Relaxed structures: Cs2KRbPt2C4

Biaxial strain was applied to Cs2KRbPt2C4 in the (010) plane. Positive strain is tensile. Indices refer to the conventional cell of the ordered crystal (Cm). On the hexagonal axes of the simpler crystal in which K and Rb aren't told apart, (010) is of the type {11-20}. The atoms and the rest of the lattice relaxed, so that the only stress is the imposed one.

Cs2KRbPt2C4 (Cm), -1% biaxial strain in the (010) plane, relaxed in HSE06:
{"group": "Cm", "cell": {"a": 14.032, "b": 5.579, "c": 9.493, "beta": 132.56}, "sites": [["C", "2a", 0.3303, 0, 0.0031], ["C", "2a", 0.3304, 0.5, 0.4904], ["C", "2a", 0.4517, 0, 0.1188], ["C", "2a", 0.4518, 0.5, 0.6164], ["Cs", "2a", 0.4935, 0.5, 0.9957], ["Cs", "2a", 0.4955, 0, 0.4954], ["K", "2a", 0.2663, 0.5, 0.1004], ["Pt", "2a", 0.1414, 0.5, 0.3026], ["Pt", "2a", 0.1415, 0, 0.8129], ["Rb", "2a", 0.2729, 0, 0.6062]]}

Cs2KRbPt2C4 (Cm), -1% biaxial strain in the (010) plane, relaxed in PBEsol:
{"group": "Cm", "cell": {"a": 13.876, "b": 5.476, "c": 9.316, "beta": 132.16}, "sites": [["C", "2a", 0.3284, 0, 0.0017], ["C", "2a", 0.3285, 0.5, 0.4884], ["C", "2a", 0.4517, 0, 0.1189], ["C", "2a", 0.4518, 0.5, 0.6164], ["Cs", "2a", 0.4952, 0.5, 0.9974], ["Cs", "2a", 0.4978, 0, 0.4979], ["K", "2a", 0.2671, 0.5, 0.1006], ["Pt", "2a", 0.1404, 0.5, 0.3015], ["Pt", "2a", 0.1405, 0, 0.8121], ["Rb", "2a", 0.2737, 0, 0.6069]]}

Cs2KRbPt2C4 (Cm), -1% biaxial strain in the (010) plane, relaxed in r2SCAN:
{"group": "Cm", "cell": {"a": 13.982, "b": 5.553, "c": 9.447, "beta": 132.48}, "sites": [["C", "2a", 0.3308, 0, 0.0042], ["C", "2a", 0.3308, 0.5, 0.4904], ["C", "2a", 0.453, 0, 0.1199], ["C", "2a", 0.4531, 0.5, 0.6179], ["Cs", "2a", 0.4889, 0.5, 0.9913], ["Cs", "2a", 0.4931, 0, 0.4931], ["K", "2a", 0.2671, 0.5, 0.101], ["Pt", "2a", 0.1422, 0.5, 0.3027], ["Pt", "2a", 0.1423, 0, 0.8145], ["Rb", "2a", 0.274, 0, 0.6068]]}

Cs2KRbPt2C4 (Cm), -2% biaxial strain in the (010) plane, relaxed in HSE06:
{"group": "Cm", "cell": {"a": 13.89, "b": 5.623, "c": 9.397, "beta": 132.56}, "sites": [["C", "2a", 0.3306, 0, 0.005], ["C", "2a", 0.3306, 0.5, 0.4889], ["C", "2a", 0.4527, 0, 0.1192], ["C", "2a", 0.4528, 0.5, 0.6166], ["Cs", "2a", 0.491, 0.5, 0.9944], ["Cs", "2a", 0.494, 0, 0.4949], ["K", "2a", 0.2666, 0.5, 0.1003], ["Pt", "2a", 0.1419, 0.5, 0.3015], ["Pt", "2a", 0.142, 0, 0.8147], ["Rb", "2a", 0.2729, 0, 0.6064]]}

Cs2KRbPt2C4 (Cm), -2% biaxial strain in the (010) plane, relaxed in PBEsol:
{"group": "Cm", "cell": {"a": 13.736, "b": 5.521, "c": 9.221, "beta": 132.16}, "sites": [["C", "2a", 0.3289, 0, 0.0041], ["C", "2a", 0.3289, 0.5, 0.4869], ["C", "2a", 0.4527, 0, 0.1193], ["C", "2a", 0.4529, 0.5, 0.6166], ["Cs", "2a", 0.4923, 0.5, 0.9957], ["Cs", "2a", 0.4963, 0, 0.4976], ["K", "2a", 0.2674, 0.5, 0.1004], ["Pt", "2a", 0.141, 0.5, 0.3003], ["Pt", "2a", 0.1412, 0, 0.8142], ["Rb", "2a", 0.2737, 0, 0.6067]]}

Cs2KRbPt2C4 (Cm), -2% biaxial strain in the (010) plane, relaxed in r2SCAN:
{"group": "Cm", "cell": {"a": 13.84, "b": 5.598, "c": 9.351, "beta": 132.48}, "sites": [["C", "2a", 0.3311, 0, 0.0064], ["C", "2a", 0.3312, 0.5, 0.4889], ["C", "2a", 0.454, 0, 0.1202], ["C", "2a", 0.4541, 0.5, 0.6181], ["Cs", "2a", 0.4859, 0.5, 0.9897], ["Cs", "2a", 0.4919, 0, 0.4931], ["K", "2a", 0.2674, 0.5, 0.1009], ["Pt", "2a", 0.1427, 0.5, 0.3014], ["Pt", "2a", 0.1429, 0, 0.8165], ["Rb", "2a", 0.2739, 0, 0.6066]]}

Cs2KRbPt2C4 (Cm), -3% biaxial strain in the (010) plane, relaxed in HSE06:
{"group": "Cm", "cell": {"a": 13.748, "b": 5.667, "c": 9.301, "beta": 132.56}, "sites": [["C", "2a", 0.3307, 0.5, 0.4865], ["C", "2a", 0.3307, 0, 0.0081], ["C", "2a", 0.4534, 0, 0.1192], ["C", "2a", 0.4536, 0.5, 0.6163], ["Cs", "2a", 0.4886, 0.5, 0.993], ["Cs", "2a", 0.4932, 0, 0.4952], ["K", "2a", 0.2674, 0.5, 0.1005], ["Pt", "2a", 0.1422, 0.5, 0.2993], ["Pt", "2a", 0.1424, 0, 0.8172], ["Rb", "2a", 0.273, 0, 0.6067]]}

Cs2KRbPt2C4 (Cm), -3% biaxial strain in the (010) plane, relaxed in PBEsol:
{"group": "Cm", "cell": {"a": 13.596, "b": 5.566, "c": 9.127, "beta": 132.16}, "sites": [["C", "2a", 0.0461, 0, 0.3837], ["C", "2a", 0.0464, 0.5, 0.8806], ["C", "2a", 0.1707, 0.5, 0.9913], ["C", "2a", 0.1707, 0, 0.516], ["Cs", "2a", 0.0047, 0.5, 0.5023], ["Cs", "2a", 0.011, 0, 0.0062], ["K", "2a", 0.2321, 0, 0.9004], ["Pt", "2a", 0.3583, 0.5, 0.1821], ["Pt", "2a", 0.3585, 0, 0.7024], ["Rb", "2a", 0.2264, 0.5, 0.3931]]}

Cs2KRbPt2C4 (Cm), -3% biaxial strain in the (010) plane, relaxed in r2SCAN:
{"group": "Cm", "cell": {"a": 13.699, "b": 5.642, "c": 9.256, "beta": 132.48}, "sites": [["C", "2a", 0.3315, 0.5, 0.486], ["C", "2a", 0.3315, 0, 0.0103], ["C", "2a", 0.4548, 0, 0.1201], ["C", "2a", 0.4551, 0.5, 0.6183], ["Cs", "2a", 0.483, 0.5, 0.9882], ["Cs", "2a", 0.4912, 0, 0.4935], ["K", "2a", 0.2679, 0.5, 0.1], ["Pt", "2a", 0.1431, 0.5, 0.2986], ["Pt", "2a", 0.1434, 0, 0.82], ["Rb", "2a", 0.2739, 0, 0.6069]]}

Cs2KRbPt2C4 (Cm), -3% biaxial strain in the (010) plane, other dimensions held, relaxed in HSE06:
{"group": "Cm", "cell": {"a": 13.748, "b": 5.535, "c": 9.301, "beta": 132.56}, "sites": [["C", "2a", 0.3301, 0, 0.0078], ["C", "2a", 0.3301, 0.5, 0.4856], ["C", "2a", 0.4527, 0, 0.1198], ["C", "2a", 0.4528, 0.5, 0.6165], ["Cs", "2a", 0.4886, 0.5, 0.9918], ["Cs", "2a", 0.4942, 0, 0.4951], ["K", "2a", 0.2692, 0.5, 0.102], ["Pt", "2a", 0.1415, 0.5, 0.2989], ["Pt", "2a", 0.1417, 0, 0.8169], ["Rb", "2a", 0.2742, 0, 0.6074]]}

Cs2KRbPt2C4 (Cm), -3% biaxial strain in the (010) plane, other dimensions held, relaxed in PBEsol:
{"group": "Cm", "cell": {"a": 13.596, "b": 5.431, "c": 9.127, "beta": 132.16}, "sites": [["C", "2a", 0.3284, 0.5, 0.4827], ["C", "2a", 0.3284, 0, 0.0078], ["C", "2a", 0.4526, 0, 0.12], ["C", "2a", 0.4528, 0.5, 0.6161], ["Cs", "2a", 0.4885, 0.5, 0.9919], ["Cs", "2a", 0.4975, 0, 0.4989], ["K", "2a", 0.2703, 0.5, 0.1024], ["Pt", "2a", 0.1406, 0.5, 0.2971], ["Pt", "2a", 0.1408, 0, 0.817], ["Rb", "2a", 0.2752, 0, 0.608]]}

Cs2KRbPt2C4 (Cm), -3% biaxial strain in the (010) plane, other dimensions held, relaxed in r2SCAN:
{"group": "Cm", "cell": {"a": 13.699, "b": 5.508, "c": 9.256, "beta": 132.48}, "sites": [["C", "2a", 0.3308, 0, 0.0099], ["C", "2a", 0.3308, 0.5, 0.4852], ["C", "2a", 0.4541, 0, 0.1208], ["C", "2a", 0.4542, 0.5, 0.6183], ["Cs", "2a", 0.4825, 0.5, 0.9861], ["Cs", "2a", 0.4925, 0, 0.4936], ["K", "2a", 0.2701, 0.5, 0.1025], ["Pt", "2a", 0.1425, 0.5, 0.2983], ["Pt", "2a", 0.1427, 0, 0.8196], ["Rb", "2a", 0.275, 0, 0.6076]]}
